Relaxed structures: Co2Ge3

The outermost plane of Ge on both faces of a (010) film of Co2Ge3 was replaced by Al or Si. The film has 40 atoms in its cell. They relaxed, at the in-plane lattice that an earlier step gave it.

A (010) film of Co2Ge3, about 10 Å thick, relaxed in PBEsol:
40
Lattice="8.8699 0 0 -0.542 6.5797 0 0 0 21.8446" pbc="T T F"
Ge 6.97 3.959 7.003
Ge 1.087 5.91 7.003
Ge 4.299 1.645 7.214
Co 4.76 3.833 7.538
Co 3.297 6.037 7.538
Ge 2.49 3.784 7.638
Ge 5.567 6.086 7.638
Ge -0.135 1.645 7.84
Co 0.223 3.833 7.797
Co 7.833 6.036 7.797
Ge 2.706 0.546 9.252
Ge 5.893 2.744 9.252
Co 4.939 0.541 9.665
Co 3.66 2.749 9.665
Ge -0.406 4.935 9.743
Ge 7.151 0.364 10.031
Co 0.599 0.649 9.988
Co 8 2.641 9.988
Ge 1.448 2.926 10.031
Ge 4.028 4.935 10.138
Ge 4.299 1.645 11.707
Ge 6.88 3.654 11.814
Ge 1.177 6.216 11.814
Co 0.328 3.938 11.857
Co 7.729 5.931 11.857
Ge -0.135 1.645 12.101
Co 4.668 3.83 12.18
Co 3.389 6.039 12.18
Ge 2.435 3.835 12.592
Ge 5.622 6.034 12.592
Co 0.494 0.543 14.047
Co 8.104 2.746 14.047
Ge -0.406 4.935 14.005
Ge 2.761 0.494 14.207
Ge 5.838 2.796 14.207
Co 5.031 0.543 14.307
Co 3.568 2.747 14.307
Ge 4.028 4.935 14.631
Ge 7.241 0.67 14.842
Ge 1.358 2.62 14.842

A (010) film of Co2Ge3, about 10 Å thick, relaxed in r2SCAN:
40
Lattice="8.8699 0 0 -0.542 6.5797 0 0 0 21.8446" pbc="T T F"
Ge 4.299 1.645 6.916
Ge 6.987 3.99 6.911
Ge 1.07 5.879 6.911
Co 4.768 3.757 7.368
Co 3.289 6.112 7.368
Ge 2.51 3.827 7.648
Ge 5.547 6.043 7.648
Ge -0.135 1.645 7.829
Co 0.225 3.83 7.79
Co 7.832 6.039 7.79
Ge 2.712 0.587 9.124
Ge 5.887 2.703 9.124
Co 4.919 0.477 9.611
Co 3.68 2.813 9.611
Ge -0.406 4.935 9.741
Ge 7.14 0.365 10.038
Co 0.619 0.642 9.977
Co 7.98 2.648 9.977
Ge 1.458 2.925 10.038
Ge 4.028 4.935 10.262
Ge 4.299 1.645 11.582
Ge 6.869 3.655 11.807
Ge 1.187 6.214 11.807
Co 0.348 3.932 11.867
Co 7.709 5.938 11.867
Ge -0.135 1.645 12.104
Co 4.648 3.767 12.234
Co 3.409 6.102 12.234
Ge 2.441 3.877 12.72
Ge 5.616 5.993 12.72
Ge -0.406 4.935 14.016
Co 0.496 0.54 14.055
Co 8.103 2.75 14.055
Ge 2.781 0.537 14.196
Ge 5.818 2.753 14.196
Co 5.039 0.467 14.476
Co 3.56 2.822 14.476
Ge 7.258 0.701 14.933
Ge 1.341 2.589 14.933
Ge 4.028 4.935 14.929

A (010) film of Co2Ge3, about 10 Å thick, with Al for the outermost Ge, relaxed in PBEsol:
40
Lattice="8.8699 0 0 -0.542 6.5797 0 0 0 20.8453" pbc="T T F"
Ge 2.464 4.009 6.683
Ge 5.593 5.86 6.683
Ge -0.135 1.645 7.005
Al 6.914 3.68 7.09
Al 1.143 6.19 7.09
Ge 4.299 1.645 7.265
Co 4.613 3.821 7.345
Co 0.322 3.863 7.272
Co 3.444 6.049 7.345
Co 7.735 6.007 7.272
Ge 7.168 0.455 9.027
Ge 1.431 2.835 9.027
Ge -0.406 4.935 9.34
Ge 4.028 4.935 9.284
Ge 2.763 0.35 9.361
Co 0.542 0.628 9.364
Co 8.057 2.662 9.364
Ge 5.836 2.939 9.361
Co 5.029 0.667 9.533
Co 3.57 2.623 9.533
Co 4.758 3.957 11.312
Co 3.299 5.913 11.312
Ge -0.135 1.645 11.505
Ge 2.492 3.64 11.485
Co 0.271 3.918 11.482
Co 7.786 5.951 11.482
Ge 5.565 6.229 11.485
Ge 4.299 1.645 11.562
Ge 6.897 3.745 11.818
Ge 1.16 6.125 11.818
Co 4.884 0.531 13.501
Co 3.715 2.759 13.501
Co 0.593 0.573 13.573
Co 8.006 2.717 13.573
Ge 4.028 4.935 13.58
Al 7.185 0.39 13.756
Al 1.414 2.9 13.756
Ge -0.406 4.935 13.84
Ge 2.735 0.72 14.162
Ge 5.864 2.57 14.162

A (010) film of Co2Ge3, about 10 Å thick, with Al for the outermost Ge, relaxed in r2SCAN:
40
Lattice="8.8699 0 0 -0.542 6.5797 0 0 0 20.8453" pbc="T T F"
Ge 2.463 4.044 6.626
Ge 5.594 5.826 6.626
Ge -0.135 1.645 6.943
Al 6.914 3.69 7.119
Al 1.143 6.179 7.119
Co 0.332 3.845 7.235
Co 7.725 6.024 7.235
Ge 4.299 1.645 7.256
Co 4.6 3.811 7.337
Co 3.457 6.058 7.337
Ge 7.166 0.472 8.975
Ge 1.433 2.817 8.975
Co 0.537 0.619 9.345
Co 8.062 2.671 9.345
Ge -0.406 4.935 9.322
Ge 4.028 4.935 9.269
Ge 2.765 0.345 9.369
Ge 5.834 2.945 9.369
Co 5.039 0.67 9.546
Co 3.56 2.62 9.546
Co 4.768 3.96 11.299
Co 3.289 5.909 11.299
Ge -0.135 1.645 11.524
Ge 2.494 3.635 11.476
Co 0.266 3.909 11.5
Co 7.791 5.961 11.5
Ge 5.563 6.235 11.476
Ge 4.299 1.645 11.576
Ge 6.895 3.762 11.87
Ge 1.162 6.107 11.87
Co 4.871 0.521 13.508
Co 3.728 2.769 13.508
Co 0.603 0.555 13.611
Co 7.996 2.734 13.611
Ge 4.028 4.935 13.589
Al 7.185 0.4 13.726
Al 1.414 2.89 13.726
Ge -0.406 4.935 13.902
Ge 2.734 0.754 14.219
Ge 5.865 2.536 14.219

A (010) film of Co2Ge3, about 10 Å thick, with Si for the outermost Ge, relaxed in PBEsol:
40
Lattice="8.8699 0 0 -0.542 6.5797 0 0 0 20.8453" pbc="T T F"
Ge 4.299 1.645 6.668
Si 6.945 4.035 6.704
Si 1.112 5.835 6.704
Co 4.783 3.832 7.055
Co 3.273 6.037 7.055
Ge 2.49 3.772 7.151
Ge 5.567 6.098 7.151
Ge -0.135 1.645 7.304
Co 0.195 3.84 7.258
Co 7.862 6.03 7.258
Ge 2.718 0.563 8.763
Ge 5.881 2.727 8.763
Co 4.95 0.541 9.169
Co 3.649 2.749 9.169
Ge -0.406 4.935 9.239
Co 0.595 0.639 9.468
Co 8.004 2.65 9.468
Ge 7.156 0.382 9.559
Ge 1.443 2.907 9.559
Ge 4.028 4.935 9.625
Ge 4.299 1.645 11.22
Ge 6.885 3.672 11.286
Ge 1.172 6.197 11.286
Co 0.324 3.929 11.377
Co 7.733 5.94 11.377
Ge -0.135 1.645 11.607
Co 4.679 3.831 11.676
Co 3.378 6.039 11.676
Ge 2.447 3.853 12.082
Ge 5.61 6.017 12.082
Ge -0.406 4.935 13.542
Co 0.466 0.55 13.588
Co 8.133 2.74 13.588
Ge 2.761 0.482 13.694
Ge 5.838 2.808 13.694
Co 5.054 0.542 13.791
Co 3.544 2.747 13.791
Si 7.216 0.745 14.141
Si 1.383 2.545 14.141
Ge 4.028 4.935 14.177

A (010) film of Co2Ge3, about 10 Å thick, with Si for the outermost Ge, relaxed in r2SCAN:
40
Lattice="8.8699 0 0 -0.542 6.5797 0 0 0 20.8453" pbc="T T F"
Ge 4.299 1.645 6.344
Si 6.879 4.065 6.438
Si 1.177 5.805 6.438
Co 0.17 3.828 6.855
Co 4.762 3.766 6.883
Co 7.887 6.042 6.855
Co 3.294 6.103 6.883
Ge -0.135 1.645 7.193
Ge 2.473 3.776 7.18
Ge 5.584 6.093 7.18
Ge 2.729 0.613 8.56
Ge 5.87 2.677 8.56
Ge -0.406 4.935 8.782
Co 4.985 0.498 9.133
Co 3.614 2.792 9.133
Co 0.556 0.519 9.277
Co 8.043 2.771 9.277
Ge 4.028 4.935 9.727
Ge 7.164 0.546 9.816
Ge 1.435 2.744 9.816
Ge 6.893 3.835 11.03
Ge 1.164 6.034 11.03
Ge 4.299 1.645 11.119
Co 0.285 3.808 11.569
Co 7.772 6.061 11.569
Co 4.714 3.787 11.712
Co 3.343 6.082 11.712
Ge -0.135 1.645 12.064
Ge 2.458 3.902 12.285
Ge 5.599 5.967 12.285
Ge 2.744 0.486 13.665
Ge 5.855 2.804 13.665
Ge -0.406 4.935 13.653
Co 0.441 0.538 13.99
Co 5.033 0.477 13.962
Co 3.565 2.813 13.962
Co 8.158 2.752 13.99
Si 7.15 0.775 14.407
Si 1.448 2.515 14.407
Ge 4.028 4.935 14.501
